Relaxed structures: PtAl

In PtAl, every Pt atom was replaced by Cu, Ru or Pd. Each began in the structure of PtAl, and the atoms and the lattice relaxed within its symmetry.

CuAl (P213), unstable to distortion according to a learned potential, relaxed in PBEsol (VASP):
{"group": "P2_13", "cell": {"a": 4.741}, "sites": [["Al", "4a", 0.151, 0.349, 0.651], ["Cu", "4a", 0.1493, 0.1493, 0.1493]]}

RuAl (P213), relaxed in PBEsol (VASP):
{"group": "P2_13", "cell": {"a": 4.788}, "sites": [["Al", "4a", 0.1529, 0.3471, 0.6529], ["Ru", "4a", 0.1422, 0.1422, 0.1422]]}

RuAl (P213), held on the lattice of PtAl, relaxed in PBEsol (VASP):
{"group": "P2_13", "cell": {"a": 4.868}, "sites": [["Al", "4a", 0.1532, 0.3468, 0.6532], ["Ru", "4a", 0.1409, 0.1409, 0.1409]]}
